MgV3Fe8 (R3m)

MgV3Fe8 was modelled from MgTa3Fe8 (R3m) by replacing Ta by V.

Method
The geometry is from r2SCAN (VASP, 500 eV cutoff) under symmetry constraints. Values from the machine-learned potential MACE-MPA-0 follow a separate relaxation.

Computing times, on virtual CPUs of a shared Intel Xeon server
Method | k-points | One run
r2SCAN (VASP) | 8×8×8 | not given
r2SCAN (GPAW) | 8×8×8 | 1.7 h on 8 CPUs
r2SCAN-L (VASP) | 8×8×8 | not given
MACE-MPA-0 | n/a | under 1 s on 1 CPU
PBEsol+DMFT (w2dynamics) | 8×8×8 | not given
One run is the wall time to compute the 12-atom cell from scratch, at fixed geometry with those k-points, plus any analysis of its bands, orbitals and charges, which differs between methods. DMFT's k-points and times are for primitive cells, which can have fewer atoms, and one run covers its bands and all the iterations of its loop.

r2SCAN tends to overstate a metal's moments. The spins were started parallel, and another order may lie lower.

Structure
{"space_group": "R3m (No. 160, hexagonal axes)", "abc_angstrom": [4.781, 4.781, 23.504], "angles": [90, 90, 120], "sites": [["Mg", "3a", 0, 0, 0.0004], ["Fe", "3a", 0, 0, 0.3133], ["Fe", "3a", 0, 0, 0.8133], ["Fe", "9b", 0.0029, 0.5015, 0.0643], ["Fe", "9b", 0.3326, 0.1663, 0.2286], ["V", "3a", 0, 0, 0.1256], ["V", "3a", 0, 0, 0.5016], ["V", "3a", 0, 0, 0.6254]]}

Properties
Property | Method and value
Formation energy (eV/atom) | MACE-MPA-0 gives 0.003
Volume per atom (Å³) | MACE-MPA-0 gives 12.48
Bulk modulus (GPa) | MACE-MPA-0 gives 150

Dynamical mean-field theory (PBEsol+DMFT in w2dynamics; U = 6.6 eV and J = 0.82 eV on Fe d; U = 4.9 eV and J = 0.64 eV on V d) describes the paramagnet at 600 K. Such results depend on U and J. The paramagnet is a metal whose quasiparticles are damped, so its mass enhancement is rough. It has a mass enhancement of 2.4 and unscreened d moments of up to 1.0 μB.

Stability
At 0 K, MACE-MPA-0 finds no imaginary vibration in a supercell of 48 atoms. In r2SCAN it is unstable against its elements.